Relaxed structures: AlBN2

In AlBN2, every Al atom was replaced by Sc or In. Each began in the structure of AlBN2, and the atoms and the lattice relaxed within its symmetry.

ScBN2 (P-6m2), held on the lattice of AlBN2, relaxed in rev-vdW-DF2 (VASP):
{"group": "P-6m2", "cell": {"a": 2.874, "c": 7.421}, "sites": [["B", "1a", 0, 0, 0], ["N", "1e", "2/3", "1/3", 0], ["N", "1f", "2/3", "1/3", 0.5], ["Sc", "1d", "1/3", "2/3", 0.5]]}
